Relaxed structures: InGaPAs

Films of InGaPAs with (11-20) faces were cut to different thicknesses. Each has the bulk's composition, and bare surfaces. Indices refer to the conventional cell of the ordered crystal (R3m). The in-plane lattice was held at the bulk's, and all atoms relaxed.

The (11-20) surface of InGaPAs (R3m), 4.1 Å film, relaxed in LDA (CP2K):
8
Lattice="7.0246 0.0029 0 -2.341 6.6178 0 0 0 15.0706" pbc="T T F"
P 3.789 2.424 6.257
As -1.09 5.605 6.306
Ga 5.649 3.386 7.229
In 3.36 0.173 7.254
Ga 6.82 0.077 7.841
In 2.19 3.482 7.817
As 0.081 2.296 8.764
P 2.618 5.733 8.813

The (11-20) surface of InGaPAs (R3m), 6.2 Å film, relaxed in LDA (CP2K):
12
Lattice="7.0246 0.0029 0 -2.341 6.6178 0 0 0 17.1412" pbc="T T F"
P 3.609 2.558 6.286
As -1.307 5.752 6.345
In 3.38 0.133 6.857
Ga 5.643 3.412 6.952
As 0.095 2.31 8.571
In 2.59 3.197 8.571
P 2.595 5.728 8.571
Ga -2.171 6.433 8.571
Ga 5.643 3.412 10.189
In 3.38 0.133 10.284
As -1.307 5.752 10.797
P 3.609 2.558 10.856

The (11-20) surface of InGaPAs (R3m), 8.3 Å film, relaxed in LDA (CP2K):
16
Lattice="7.0246 0.0029 0 -2.341 6.6178 0 0 0 19.2117" pbc="T T F"
P 3.617 2.55 6.26
As -1.306 5.751 6.38
In 3.333 0.178 7.008
Ga 5.592 3.433 7.061
In 2.496 3.255 8.426
Ga -2.26 6.505 8.507
As 0.037 2.356 8.643
P 2.542 5.762 8.666
P 3.713 2.453 10.546
As -1.134 5.665 10.568
Ga -1.089 3.196 10.705
In 1.325 6.564 10.786
Ga 6.762 0.124 12.151
In 2.163 3.487 12.204
As -0.135 2.442 12.832
P 2.447 5.859 12.952
